Relaxed structures: ScIn2AlN4

In ScIn2AlN4, every Sc atom was replaced by Ga or Y. Each began in the structure of ScIn2AlN4, and the atoms and the lattice relaxed within its symmetry.

ScIn2AlN4 (Cmmm), relaxed in r2SCAN (VASP):
{"group": "Cmmm", "cell": {"a": 6.354, "b": 8.966, "c": 3.191}, "sites": [["Al", "2d", 0, 0, 0.5], ["In", "4e", 0.25, 0.25, 0], ["N", "4g", 0.2411, 0, 0], ["N", "4j", 0, 0.2345, 0.5], ["Sc", "2c", 0, 0.5, 0.5]]}

GaIn2AlN4 (Cmmm), unstable to distortion according to a learned potential, relaxed in r2SCAN (VASP):
{"group": "Cmmm", "cell": {"a": 6.254, "b": 9.175, "c": 3.113}, "sites": [["Al", "2d", 0, 0, 0.5], ["Ga", "2c", 0, 0.5, 0.5], ["In", "4e", 0.25, 0.25, 0], ["N", "4g", 0.2299, 0.5, 0], ["N", "4j", 0, 0.2131, 0.5]]}

YIn2AlN4 (Cmmm), relaxed in r2SCAN (VASP):
{"group": "Cmmm", "cell": {"a": 6.491, "b": 9.065, "c": 3.271}, "sites": [["Al", "2d", 0, 0, 0.5], ["In", "4e", 0.25, 0.25, 0], ["N", "4g", 0.2297, 0, 0], ["N", "4j", 0, 0.2304, 0.5], ["Y", "2c", 0, 0.5, 0.5]]}

GaIn2AlN4 (Cmmm), held on the lattice of ScIn2AlN4, relaxed in r2SCAN (VASP):
{"group": "Cmmm", "cell": {"a": 6.354, "b": 8.966, "c": 3.192}, "sites": [["Al", "2d", 0, 0, 0.5], ["Ga", "2c", 0, 0.5, 0.5], ["In", "4e", 0.25, 0.25, 0], ["N", "4g", 0.2284, 0.5, 0], ["N", "4j", 0, 0.2169, 0.5]]}

GaIn2AlN4 (Cmmm), held on the lattice of ScIn2AlN4, relaxed in PBEsol (Quantum ESPRESSO):
{"group": "Cmmm", "cell": {"a": 6.321, "b": 8.938, "c": 3.177}, "sites": [["Al", "2d", 0, 0, 0.5], ["Ga", "2c", 0, 0.5, 0.5], ["In", "4e", 0.25, 0.25, 0], ["N", "4g", 0.2302, 0.5, 0], ["N", "4j", 0, 0.219, 0.5]]}
